Relaxed structures: Si3C

Hydrostatic pressure was applied to Si3C. The atoms and the lattice relaxed at each pressure.

Si3C (R3m), relaxed in r2SCAN (our DFT code) (doubtful: the k-mesh, or the interpolation on it, may be too coarse):
{"group": "R3m", "cell": {"a": 3.405, "c": 17.581}, "sites": [["C", "3a", 0, 0, 0.874], ["Si", "3a", 0, 0, 0.2389], ["Si", "3a", 0, 0, 0.372], ["Si", "3a", 0, 0, 0.7652]]}

Si3C (R3m), relaxed in LDA (VASP):
{"group": "R3m", "cell": {"a": 3.297, "c": 17.904}, "sites": [["C", "3a", 0, 0, 0.1256], ["Si", "3a", 0, 0, 0.2316], ["Si", "3a", 0, 0, 0.6312], ["Si", "3a", 0, 0, 0.7616]]}

Si3C (R3m), relaxed in vdW-DF2 (VASP):
{"group": "R3m", "cell": {"a": 3.534, "c": 17.646}, "sites": [["C", "3a", 0, 0, 0.1274], ["Si", "3a", 0, 0, 0.2375], ["Si", "3a", 0, 0, 0.6253], ["Si", "3a", 0, 0, 0.7598]]}

Si3C (R3m), at 2.5 GPa, relaxed in r2SCAN (our DFT code) (doubtful: the k-mesh, or the interpolation on it, may be too coarse):
{"group": "R3m", "cell": {"a": 3.372, "c": 17.541}, "sites": [["C", "3a", 0, 0, 0.8742], ["Si", "3a", 0, 0, 0.2388], ["Si", "3a", 0, 0, 0.3713], ["Si", "3a", 0, 0, 0.7657]]}

Si3C (R3m), at 2.5 GPa, relaxed in PBEsol (our DFT code):
{"group": "R3m", "cell": {"a": 3.275, "c": 17.947}, "sites": [["C", "3a", 0, 0, 0.8746], ["Si", "3a", 0, 0, 0.2383], ["Si", "3a", 0, 0, 0.3681], ["Si", "3a", 0, 0, 0.7689]]}

Si3C (R3m), at 2.5 GPa, relaxed in LDA (VASP):
{"group": "R3m", "cell": {"a": 3.268, "c": 17.862}, "sites": [["C", "3a", 0, 0, 0.8745], ["Si", "3a", 0, 0, 0.2384], ["Si", "3a", 0, 0, 0.3683], ["Si", "3a", 0, 0, 0.7688]]}

Si3C (R3m), at 2.5 GPa, relaxed in vdW-DF2 (VASP):
{"group": "R3m", "cell": {"a": 3.5, "c": 17.548}, "sites": [["C", "3a", 0, 0, 0.873], ["Si", "3a", 0, 0, 0.24], ["Si", "3a", 0, 0, 0.3742], ["Si", "3a", 0, 0, 0.7628]]}

Si3C (R3m), at 5 GPa, relaxed in r2SCAN (our DFT code) (doubtful: the k-mesh, or the interpolation on it, may be too coarse):
{"group": "R3m", "cell": {"a": 3.333, "c": 17.542}, "sites": [["C", "3a", 0, 0, 0.8744], ["Si", "3a", 0, 0, 0.2387], ["Si", "3a", 0, 0, 0.3705], ["Si", "3a", 0, 0, 0.7665]]}

Si3C (R3m), at 5 GPa, relaxed in LDA (VASP):
{"group": "R3m", "cell": {"a": 3.24, "c": 17.829}, "sites": [["C", "3a", 0, 0, 0.1254], ["Si", "3a", 0, 0, 0.2308], ["Si", "3a", 0, 0, 0.6322], ["Si", "3a", 0, 0, 0.7616]]}

Si3C (R3m), at 5 GPa, relaxed in vdW-DF2 (VASP):
{"group": "R3m", "cell": {"a": 3.468, "c": 17.467}, "sites": [["C", "3a", 0, 0, 0.1267], ["Si", "3a", 0, 0, 0.2369], ["Si", "3a", 0, 0, 0.6263], ["Si", "3a", 0, 0, 0.7601]]}

Si3C (R3m), at 7.5 GPa, relaxed in r2SCAN (our DFT code) (doubtful: the k-mesh, or the interpolation on it, may be too coarse):
{"group": "R3m", "cell": {"a": 3.264, "c": 17.72}, "sites": [["C", "3a", 0, 0, 0.1255], ["Si", "3a", 0, 0, 0.2317], ["Si", "3a", 0, 0, 0.6314], ["Si", "3a", 0, 0, 0.7614]]}

Si3C (R3m), at 7.5 GPa, relaxed in PBEsol (our DFT code):
{"group": "R3m", "cell": {"a": 3.216, "c": 17.901}, "sites": [["C", "3a", 0, 0, 0.8748], ["Si", "3a", 0, 0, 0.2383], ["Si", "3a", 0, 0, 0.3671], ["Si", "3a", 0, 0, 0.7698]]}

Si3C (R3m), at 7.5 GPa, relaxed in LDA (VASP):
{"group": "R3m", "cell": {"a": 3.212, "c": 17.809}, "sites": [["C", "3a", 0, 0, 0.1253], ["Si", "3a", 0, 0, 0.2304], ["Si", "3a", 0, 0, 0.6327], ["Si", "3a", 0, 0, 0.7617]]}

Si3C (R3m), at 7.5 GPa, relaxed in vdW-DF2 (VASP):
{"group": "R3m", "cell": {"a": 3.437, "c": 17.403}, "sites": [["C", "3a", 0, 0, 0.1265], ["Si", "3a", 0, 0, 0.2365], ["Si", "3a", 0, 0, 0.6268], ["Si", "3a", 0, 0, 0.7602]]}

Si3C (R3m), at 10 GPa, relaxed in r2SCAN (our DFT code) (doubtful: the k-mesh, or the interpolation on it, may be too coarse):
{"group": "R3m", "cell": {"a": 3.242, "c": 17.674}, "sites": [["C", "3a", 0, 0, 0.8746], ["Si", "3a", 0, 0, 0.2385], ["Si", "3a", 0, 0, 0.3683], ["Si", "3a", 0, 0, 0.7685]]}

Si3C (R3m), at 10 GPa, relaxed in LDA (VASP):
{"group": "R3m", "cell": {"a": 3.186, "c": 17.79}, "sites": [["C", "3a", 0, 0, 0.1252], ["Si", "3a", 0, 0, 0.23], ["Si", "3a", 0, 0, 0.6332], ["Si", "3a", 0, 0, 0.7617]]}

Si3C (R3m), at 10 GPa, relaxed in vdW-DF2 (VASP):
{"group": "R3m", "cell": {"a": 3.407, "c": 17.351}, "sites": [["C", "3a", 0, 0, 0.8738], ["Si", "3a", 0, 0, 0.2396], ["Si", "3a", 0, 0, 0.3726], ["Si", "3a", 0, 0, 0.7639]]}
